Orthorhombic MnNb2Ge from first principles

This crystal was derived from Mo3Ge (Pm-3n) by replacing Mo by Mn, then replacing 66.7% of the Mn by Nb in an ordered pattern.

PBEsol: plane-wave DFT (our DFT code), gave the structure
HSE06: hybrid DFT (our DFT code), relaxed for itself
PET-OMat-S: machine-learned potential, relaxed for itself

Computing times, on virtual CPUs of a shared AMD EPYC server
Method | k-points | One run
PBEsol (our DFT code) | 8×8×8 | 69 s on 1 CPU
r2SCAN (our DFT code) | 8×8×8 | 70 s on 1 CPU
HSEsol (our DFT code) | 7×7×7 | 95 s on 6 CPUs
HSE06 (our DFT code) | 7×7×7 | 94 s on 6 CPUs
PET-OMat-S | n/a | under 1 s on 1 CPU
One run is the wall time to compute the 8-atom cell from scratch, at fixed geometry with those k-points, plus any analysis of its bands, orbitals and charges, which differs between methods.

The properties listed below are for a state with no moment on Mn. The formation energy's elemental references include antiferromagnetic fcc Mn. HSE06 tends to make a metal's bands too wide and its moments too large, so a GGA is often nearer to measurement. The density of states is a broadened average over interpolated bands, and can be 20% or more from the value at the Fermi level itself. A review of the runs doubts the bulk modulus, shear modulus, volume per atom, density of states and formation energy from r2SCAN (our DFT code), HSEsol (our DFT code) and HSE06 (our DFT code), as a missing or small moment may come from starting with too little spin, or none.

{"space_group": "Ama2 (No. 40)", "abc_angstrom": [4.969, 6.915, 6.875], "angles": [90, 90, 90], "sites": [["Ge", "4b", 0.25, 0.2453, 0.7507], ["Nb", "4a", 0, 0, 0.5025], ["Nb", "4b", 0.25, 0.121, 0.1212], ["Mn", "4b", 0.25, 0.3716, 0.3756]]}

Formation energy (eV/atom): PBEsol gives −0.279, HSE06 gives 0.184, PET-OMat-S gives −0.194
Volume per atom (Å³): PBEsol gives 14.76, HSE06 gives 14.84, PET-OMat-S gives 15.50
Bulk modulus (GPa): PBEsol gives 208, HSE06 gives 209, PET-OMat-S gives 174
Density of states within 0.4 eV of E_F (states/eV per atom): PBEsol gives 0.62, HSE06 gives 0.40
Shear modulus (GPa): PBEsol gives 96, HSE06 gives 99, PET-OMat-S gives 74

It has no band gap in PBEsol, and the states at the Fermi level are mainly Mn d and Nb d. It has none in HSEsol or HSE06 either. TM in the program VASP has no result, as its relaxation didn't settle in 14 steps.

At 0 K, PBEsol finds no imaginary vibration at the zone centre.